Relaxed structures: Sn4GeSi3

In Sn4GeSi3, one Sn atom in 16 (site 1 of 4) was replaced by Al or In. All runs used one cell of 32 atoms, in which the atoms and the lattice relaxed.

Sn4GeSi3 (R3m), relaxed in HSE06:
{"group": "R3m", "cell": {"a": 4.249, "c": 42.234}, "sites": [["Ge", "3a", 0, 0, 0.946], ["Si", "3a", 0, 0, 0.3669], ["Si", "3a", 0, 0, 0.629], ["Si", "3a", 0, 0, 0.6848], ["Sn", "3a", 0, 0, 0.1228], ["Sn", "3a", 0, 0, 0.1888], ["Sn", "3a", 0, 0, 0.4283], ["Sn", "3a", 0, 0, 0.8833]]}

Sn4GeSi3 (R3m), relaxed in HSE12:
{"group": "R3m", "cell": {"a": 4.241, "c": 42.132}, "sites": [["Ge", "3a", 0, 0, 0.9458], ["Si", "3a", 0, 0, 0.3671], ["Si", "3a", 0, 0, 0.6289], ["Si", "3a", 0, 0, 0.6848], ["Sn", "3a", 0, 0, 0.1228], ["Sn", "3a", 0, 0, 0.1889], ["Sn", "3a", 0, 0, 0.4285], ["Sn", "3a", 0, 0, 0.8832]]}

Al substituting for Sn (site 1 of 4) in Sn4GeSi3 (R3m), 1 in 16, relaxed in PBEsol:
{"group": "R3m", "cell": {"a": 8.369, "c": 42.387}, "sites": [["Al", "3a", 0, 0, 0.3132], ["Ge", "3a", 0, 0, 0.5546], ["Ge", "9b", 0.167, 0.334, 0.8872], ["Si", "3a", 0, 0, 0.1337], ["Si", "3a", 0, 0, 0.8158], ["Si", "3a", 0, 0, 0.8714], ["Si", "9b", 0.1668, 0.3336, 0.1487], ["Si", "9b", 0.1669, 0.3337, 0.467], ["Si", "9b", 0.167, 0.334, 0.2043], ["Sn", "3a", 0, 0, 0.0726], ["Sn", "3a", 0, 0, 0.3752], ["Sn", "3a", 0, 0, 0.6173], ["Sn", "9b", 0.001, 0.5005, 0.3761], ["Sn", "9b", 0.0027, 0.5014, 0.0725], ["Sn", "9b", 0.1723, 0.3447, 0.6437], ["Sn", "9b", 0.179, 0.3581, 0.9493]]}

Al substituting for Sn (site 1 of 4) in Sn4GeSi3 (R3m), 1 in 16, relaxed in r2SCAN:
{"group": "R3m", "cell": {"a": 8.42, "c": 42.436}, "sites": [["Al", "3a", 0, 0, 0.8121], ["Ge", "3a", 0, 0, 0.0547], ["Ge", "9b", 0.1667, 0.3334, 0.3878], ["Si", "3a", 0, 0, 0.3156], ["Si", "3a", 0, 0, 0.3713], ["Si", "3a", 0, 0, 0.6332], ["Si", "9b", 0, 0.5, 0.3711], ["Si", "9b", 0.0002, 0.5001, 0.6332], ["Si", "9b", 0.1667, 0.3335, 0.6489], ["Sn", "3a", 0, 0, 0.1173], ["Sn", "3a", 0, 0, 0.5719], ["Sn", "3a", 0, 0, 0.8743], ["Sn", "9b", 0.0018, 0.5009, 0.8764], ["Sn", "9b", 0.0049, 0.5024, 0.572], ["Sn", "9b", 0.1709, 0.3418, 0.1439], ["Sn", "9b", 0.177, 0.354, 0.45]]}

Al substituting for Sn (site 1 of 4) in Sn4GeSi3 (R3m), 1 in 16, relaxed in HSE06:
{"group": "R3m", "cell": {"a": 8.406, "c": 42.396}, "sites": [["Al", "3a", 0, 0, 0.3123], ["Ge", "3a", 0, 0, 0.5547], ["Ge", "9b", 0.1667, 0.3334, 0.8878], ["Si", "3a", 0, 0, 0.1331], ["Si", "3a", 0, 0, 0.8156], ["Si", "3a", 0, 0, 0.8713], ["Si", "9b", 0, 0.5, 0.8711], ["Si", "9b", 0.0001, 0.5, 0.1331], ["Si", "9b", 0.1668, 0.3335, 0.1488], ["Sn", "3a", 0, 0, 0.0719], ["Sn", "3a", 0, 0, 0.3745], ["Sn", "3a", 0, 0, 0.6173], ["Sn", "9b", 0.0017, 0.5009, 0.3764], ["Sn", "9b", 0.0046, 0.5023, 0.0719], ["Sn", "9b", 0.1709, 0.3417, 0.644], ["Sn", "9b", 0.1769, 0.3538, 0.95]]}

Al substituting for Sn (site 1 of 4) in Sn4GeSi3 (R3m), 1 in 16, relaxed in HSE12:
{"group": "R3m", "cell": {"a": 8.389, "c": 42.292}, "sites": [["Al", "3a", 0, 0, 0.6877], ["Ge", "3a", 0, 0, 0.4452], ["Ge", "9b", 0.1667, 0.3333, 0.7788], ["Si", "3a", 0, 0, 0.1287], ["Si", "3a", 0, 0, 0.1844], ["Si", "3a", 0, 0, 0.867], ["Si", "9b", 0.0002, 0.5001, 0.1845], ["Si", "9b", 0.1667, 0.3334, 0.2004], ["Si", "9b", 0.1667, 0.3334, 0.4622], ["Sn", "3a", 0, 0, 0.3826], ["Sn", "3a", 0, 0, 0.6255], ["Sn", "3a", 0, 0, 0.9282], ["Sn", "9b", 0.0081, 0.5041, 0.6893], ["Sn", "9b", 0.02, 0.51, 0.3832], ["Sn", "9b", 0.1674, 0.3349, 0.9569], ["Sn", "9b", 0.1689, 0.3378, 0.2615]]}

In substituting for Sn (site 1 of 4) in Sn4GeSi3 (R3m), 1 in 16, relaxed in PBEsol:
{"group": "R3m", "cell": {"a": 8.384, "c": 42.634}, "sites": [["Ge", "3a", 0, 0, 0.4459], ["Ge", "9b", 0.0008, 0.5004, 0.447], ["In", "3a", 0, 0, 0.6837], ["Si", "3a", 0, 0, 0.1288], ["Si", "3a", 0, 0, 0.1838], ["Si", "3a", 0, 0, 0.8662], ["Si", "9b", 0.0003, 0.5002, 0.1849], ["Si", "9b", 0.0011, 0.5006, 0.1296], ["Si", "9b", 0.0027, 0.5014, 0.866], ["Sn", "3a", 0, 0, 0.3833], ["Sn", "3a", 0, 0, 0.6201], ["Sn", "3a", 0, 0, 0.9272], ["Sn", "9b", 0.0015, 0.5008, 0.6242], ["Sn", "9b", 0.0064, 0.5032, 0.9268], ["Sn", "9b", 0.0088, 0.5044, 0.6898], ["Sn", "9b", 0.0177, 0.5089, 0.3852]]}

In substituting for Sn (site 1 of 4) in Sn4GeSi3 (R3m), 1 in 16, relaxed in r2SCAN:
{"group": "R3m", "cell": {"a": 8.448, "c": 42.638}, "sites": [["Ge", "3a", 0, 0, 0.0543], ["Ge", "9b", 0.0004, 0.5002, 0.0538], ["In", "3a", 0, 0, 0.8146], ["Si", "3a", 0, 0, 0.3159], ["Si", "3a", 0, 0, 0.371], ["Si", "3a", 0, 0, 0.633], ["Si", "9b", 0.1667, 0.3335, 0.6487], ["Si", "9b", 0.1667, 0.3335, 0.7041], ["Si", "9b", 0.1676, 0.3351, 0.9667], ["Sn", "3a", 0, 0, 0.1169], ["Sn", "3a", 0, 0, 0.5719], ["Sn", "3a", 0, 0, 0.8784], ["Sn", "9b", 0.0003, 0.5002, 0.8762], ["Sn", "9b", 0.1677, 0.3354, 0.9058], ["Sn", "9b", 0.1699, 0.3398, 0.1438], ["Sn", "9b", 0.1729, 0.3458, 0.449]]}

In substituting for Sn (site 1 of 4) in Sn4GeSi3 (R3m), 1 in 16, relaxed in HSE06:
{"group": "R3m", "cell": {"a": 8.434, "c": 42.598}, "sites": [["Ge", "3a", 0, 0, 0.5545], ["Ge", "9b", 0.0002, 0.5001, 0.5538], ["In", "3a", 0, 0, 0.3149], ["Si", "3a", 0, 0, 0.1329], ["Si", "3a", 0, 0, 0.8159], ["Si", "3a", 0, 0, 0.871], ["Si", "9b", 0.1668, 0.3336, 0.1486], ["Si", "9b", 0.1668, 0.3336, 0.204], ["Si", "9b", 0.1676, 0.3352, 0.4665], ["Sn", "3a", 0, 0, 0.0718], ["Sn", "3a", 0, 0, 0.3788], ["Sn", "3a", 0, 0, 0.617], ["Sn", "9b", 0.1667, 0.3334, 0.7096], ["Sn", "9b", 0.1681, 0.3362, 0.4057], ["Sn", "9b", 0.1701, 0.3403, 0.6438], ["Sn", "9b", 0.1733, 0.3466, 0.9491]]}

In substituting for Sn (site 1 of 4) in Sn4GeSi3 (R3m), 1 in 16, relaxed in HSE12:
{"group": "R3m", "cell": {"a": 8.416, "c": 42.49}, "sites": [["Ge", "3a", 0, 0, 0.4455], ["Ge", "9b", 0.1668, 0.3337, 0.7794], ["In", "3a", 0, 0, 0.6853], ["Si", "3a", 0, 0, 0.129], ["Si", "3a", 0, 0, 0.1842], ["Si", "3a", 0, 0, 0.8672], ["Si", "9b", 0.0002, 0.5001, 0.1293], ["Si", "9b", 0.0003, 0.5001, 0.1847], ["Si", "9b", 0.0018, 0.5009, 0.8669], ["Sn", "3a", 0, 0, 0.3829], ["Sn", "3a", 0, 0, 0.6214], ["Sn", "3a", 0, 0, 0.9283], ["Sn", "9b", 0.0023, 0.5012, 0.9278], ["Sn", "9b", 0.0067, 0.5033, 0.6894], ["Sn", "9b", 0.0125, 0.5063, 0.3842], ["Sn", "9b", 0.1667, 0.3334, 0.957]]}
